Relaxed structures: InGa15Sb16

A second In atom was put on Ga sites at different distances from the first, in In-doped GaSb. All runs used one cell of 32 atoms, in which the atoms and the lattice relaxed.

InGa15Sb16 (I-43m), relaxed in PBE:
{"group": "I-43m", "cell": {"a": 12.493}, "sites": [["Ga", "6b", 0, 0, 0.5], ["Ga", "24g", 0.0003, 0.2518, 0.2518], ["In", "2a", 0, 0, 0], ["Sb", "8c", 0.1309, 0.1309, 0.1309], ["Sb", "24g", 0.124, 0.124, 0.6253]]}

InGa7Sb8 (Cm), close pair, relaxed in PBE:
{"group": "Cm", "cell": {"a": 12.566, "b": 17.756, "c": 10.854, "beta": 125.36}, "sites": [["Ga", "2a", 0.2516, 0, 0.5031], ["Ga", "2a", 0.4985, 0, 0.9969], ["Ga", "4b", 0.1207, 0.3728, 0.75], ["Ga", "4b", 0.1288, 0.1266, 0.75], ["Ga", "4b", 0.2495, 0.2482, 0.5], ["Ga", "4b", 0.3745, 0.3732, 0.2495], ["Ga", "4b", 0.375, 0.1268, 0.2506], ["Ga", "4b", 0.4995, 0.2482, 0], ["In", "2a", 0.0011, 0, 0.0031], ["In", "2a", 0.248, 0.5, 0.4968], ["Sb", "2a", 0.0005, 0.5, 0.75], ["Sb", "2a", 0.0126, 0, 0.75], ["Sb", "2a", 0.25, 0.5, 0.2368], ["Sb", "2a", 0.2632, 0, 0.2632], ["Sb", "4b", 0.121, 0.3687, 0.5015], ["Sb", "4b", 0.1255, 0.1244, 0.4986], ["Sb", "4b", 0.2483, 0.25, 0.25], ["Sb", "4b", 0.3695, 0.3687, 0.9985], ["Sb", "4b", 0.3769, 0.1244, 0.0014], ["Sb", "4b", 0.4982, 0.2514, 0.75]]}

InGa7Sb8 (P-4m2), far pair, relaxed in PBE:
{"group": "P-4m2", "cell": {"a": 8.863, "c": 6.284}, "sites": [["Ga", "1b", 0.5, 0.5, 0], ["Ga", "2g", 0, 0.5, 0.9985], ["Ga", "4i", 0.2538, 0.2538, 0.5], ["In", "1a", 0, 0, 0], ["Sb", "4j", 0, 0.2596, 0.7374], ["Sb", "4k", 0.2515, 0.5, 0.246]]}
